MgCrMoO6 (Cm)

This crystal was built from CaCr2O6 (C2/m) by replacing 50% of the Cr by Mo in an ordered pattern, then replacing Ca by Mg.

Structure relaxed by PBEsol in the program VASP. Relaxed separately: the machine-learned potential MACE-MPA-0.

Computing times, on virtual CPUs of a shared Intel Xeon server
Method | k-points | One run
PBEsol (VASP) | 9×9×5 | not given
r2SCAN-L (VASP) | 9×9×5 | not given
HSE06 (VASP) | 5×5×3 | not given
MACE-MPA-0 | n/a | under 1 s on 1 CPU
PBEsol+DMFT (w2dynamics) | 10×10×6 | 12 min on 8 CPUs
One run is the wall time to compute the 9-atom cell from scratch, at fixed geometry with those k-points, plus any analysis of its bands, orbitals and charges, which differs between methods. DMFT's k-points and times are for primitive cells, which can have fewer atoms, and one run covers its bands and all the iterations of its loop.

PBEsol often misses the gap of magnetic compounds like this one. The density of states is a broadened average over interpolated bands, and can be 20% or more from the value at the Fermi level itself. The spins were started parallel, and another order may lie lower.

Method | Formation energy (eV/atom) | Spin moment per atom (μB) | Volume per atom (Å³) | Density of states at E_F (states/eV per atom)
PBEsol | −2.074 | 0.22 | 13.26 | 0.34
MACE-MPA-0 | n/a | n/a | 14.68 | n/a

It has no band gap in PBEsol, and the states at the Fermi level are mainly Cr d, Mo d and O p. Dynamical mean-field theory (PBEsol+DMFT in w2dynamics; U = 5.7 eV and J = 0.7 eV on Cr d; a static U of 8 eV on O p) describes the paramagnet at 600 K. Such results depend on U and J, and some true Mott insulators stay metals. The paramagnet is a bad metal, in which d electrons of Cr scatter too strongly to form quasiparticles, so it has no mass enhancement. It has unscreened d moments of up to 1.8 μB.

At 0 K, MACE-MPA-0 finds it unstable against strain.

The crystal is monoclinic (Cm). Its primitive cell in JSON:
{"lattice_angstrom": [[4.9306, -1.8596, 0.0229], [4.9306, 1.8596, 0.0229], [-1.4296, 0.0, 6.5002]], "species": ["O", "O", "O", "O", "O", "O", "Mg", "Mo", "Cr"], "fractional": [[0.0719, 0.0719, 0.7548], [0.9182, 0.9182, 0.2527], [0.2371, 0.2371, 0.374], [0.7417, 0.7417, 0.5948], [0.3707, 0.3707, 0.8818], [0.6298, 0.6298, 0.1052], [0.0354, 0.0354, 0.0455], [0.2298, 0.2298, 0.6764], [0.7654, 0.7654, 0.3147]]}